Computed properties of Ga2F3 (C2/m)

This crystal was built from In2F3 (C2/m) by replacing In by Ga. Relaxed with PBEsol (VASP) in place of PBEsol (GPAW), this cell has proportions that differ by 4%, so its geometry is uncertain.

Method
Structure relaxed by r2SCAN in the program VASP. Also run on that structure: G0W0@r2SCAN (VASP).

Computing times, on virtual CPUs of a shared Intel Xeon server
Method | k-points | One run
r2SCAN (VASP) | 7×5×7 | not given
MS2 (GPAW) | 7×5×7 | 7.2 min on 8 CPUs
r2SCAN-L (VASP) | 7×5×7 | not given
HSE06 (VASP) | 8×6×8 | not given
DSH (VASP) | 4×3×4 | not given
G0W0@r2SCAN (VASP) | 4×3×4 | not given
evGW@r2SCAN (VASP) | 3×3×3 | not given
G0W0+BSE (VASP) | 6×5×6 | not given
One run is the wall time to compute the 10-atom cell from scratch, at fixed geometry with those k-points, plus any analysis of its bands, orbitals and charges, which differs between methods. HSE06 (VASP) takes its exact exchange from every second k-point along each axis. One run of DSH (VASP) leaves out the run for its permittivity. The time of a method with +BSE in its name includes its semilocal bands and screening, but not the run whose gap it borrows.

The G0W0@r2SCAN k-mesh misses a band edge, which was reached by a step of 0.38 eV along the r2SCAN bands. Optical values are for the mean permittivity over polarisations, from direct transitions, broadened by 0.1 eV or more, and lack excitons, local fields and phonons. They have a k-mesh of their own (10×8×10), which can leave them a few per cent off. For G0W0@r2SCAN they come from the transitions of r2SCAN, all moved by the difference between the direct gaps, which can jump by a few tenths of an eV where that gap changes its k-point or its bands. The onset of absorption is not the band gap. In tests on known crystals, it was typically 23% too low in PBEsol and 8% too low in r2SCAN.

Structure
The crystal is monoclinic (C2/m). Its primitive cell in JSON:
{"lattice_angstrom": [[-3.9715, 0.0, 0.0], [0.0, -2.2135, 4.7381], [1.9858, 7.5892, -0.058]], "species": ["F", "F", "F", "F", "F", "F", "Ga", "Ga", "Ga", "Ga"], "fractional": [[0.0845, 0.6687, 0.1689], [0.9155, 0.3313, 0.8311], [0.1863, 0.3764, 0.3726], [0.8137, 0.6236, 0.6274], [0.4395, 0.6815, 0.8791], [0.5605, 0.3185, 0.1209], [0.0355, 0.2565, 0.0709], [0.9645, 0.7435, 0.9291], [0.2782, 0.8235, 0.5565], [0.7218, 0.1765, 0.4435]]}

Properties
Band gap (eV): r2SCAN gives 2.37, G0W0@r2SCAN gives 3.91
Formation energy (eV/atom): r2SCAN gives −2.149
Volume per atom (Å³): r2SCAN gives 14.23
Onset of strong absorption (10 per μm), in eV: r2SCAN gives 3.43, G0W0@r2SCAN gives 4.85

In r2SCAN the gap is indirect; the valence edge is mainly Ga s and F p. In VASP, PBEsol gives a band gap of 1.97 eV (while in GPAW it gives 1.77 eV). evGW@r2SCAN tends to overestimate gaps. The self-consistent evGW@r2SCAN in the program VASP gives a band gap of 4.41 eV. Excitons were added by the Bethe-Salpeter equation (G0W0+BSE, in VASP), on r2SCAN bands moved rigidly to the gap of G0W0@r2SCAN. In tests, such excitons' binding energies lay 10 to 90% above those of published calculations. The ions are held still. In a polar crystal their screening weakens the real binding, at times severalfold if it is well under 1 eV. The equation's k-mesh and limited bands can put its refractive index 5% off, or 10% near the absorption edge. Too narrow a borrowed gap puts the excitons too low by as much, and an index too high. In G0W0+BSE, the lowest direct exciton's binding energy is 0.54 eV, the lowest bright exciton's energy is 4.03 eV and the mean refractive index at 589 nm is 2.08. The binding energy counts from the smallest direct gap, and that exciton is bright.

Stability
At 0 K, the machine-learned potential PET-MAD-S 1.6 finds it unstable, with imaginary vibration at the zone centre (down to 31i cm⁻¹).